RuNiZn2 (P4/mmm)

This crystal was built from FeNiZn2 (P4/mmm) by replacing Fe by Ru.

How was it computed?
r2SCAN: meta-GGA DFT (our DFT code), gave the structure
HSE06: hybrid DFT (our DFT code), relaxed for itself
PBEsol: plane-wave DFT (our DFT code), relaxed for itself

Computing times, on virtual CPUs of a shared Intel Xeon server
Method | k-points | One run
r2SCAN (our DFT code) | 15×15×6 | 80 s on 1 CPU
r2SCAN (GPAW) | 15×15×6 | not given
r2SCAN (VASP) | 15×15×6 | not given
PBEsol (our DFT code) | 15×15×6 | 42 s on 1 CPU
MS-PBEl (VASP) | 15×15×6 | not given
r2SCAN+rVV10 (our DFT code) | 15×15×6 | 42 s on 1 CPU
HSE06 (our DFT code) | 12×12×5 | 61 s on 4 CPUs
One run is the wall time to compute the 4-atom cell from scratch, at fixed geometry with those k-points, plus any analysis of its bands, orbitals and charges, which differs between methods.

The cell's proportions changed by 33% as it relaxed. A machine-learned potential finds that this structure, once disturbed, distorts and gains at least 19 meV per atom. The properties listed below are for a state with no moment on Ni. HSE06 tends to make a metal's bands too wide and its moments too large, so a GGA is often nearer to measurement. The density of states is a broadened average over interpolated bands, and can be 20% or more from the value at the Fermi level itself.

Where are the atoms?
Tetragonal, P4/mmm (No. 123), with a = 2.910 Å, c = 5.888 Å
Ru 1a (0, 0, 0)
Ni 1b (0, 0, 1/2)
Zn 2h (1/2, 1/2, 0.266)

What does the calculation predict?
Formation energy (eV/atom): r2SCAN gives −0.063, HSE06 gives −0.045, PBEsol gives −0.055
Volume per atom (Å³): r2SCAN gives 12.46, HSE06 gives 12.62, PBEsol gives 12.33
Bulk modulus (GPa): PBEsol gives 191
Density of states at E_F (states/eV per atom): r2SCAN gives 0.94, HSE06 gives 0.68, PBEsol gives 0.96
Shear modulus (GPa): PBEsol gives 48
Highest phonon at Γ (cm⁻¹): r2SCAN gives 247, HSE06 gives 242, PBEsol gives 250

It has no band gap in r2SCAN, and the states at the Fermi level are mainly Ru d and Ni d. It has none in HSE06 either. BLYP in the program VASP disagrees on the volume per atom, giving 13.69 Å³. The hybrid HSE12 in our DFT code has no result, as its electronic state failed the program's own checks. The machine-learned potential SevenNet-0 has no result, as it relaxes the crystal to another structure.

What is known of its stability?
At 0 K, r2SCAN finds no imaginary vibration at the zone centre, though HSE06 finds it unstable against strain.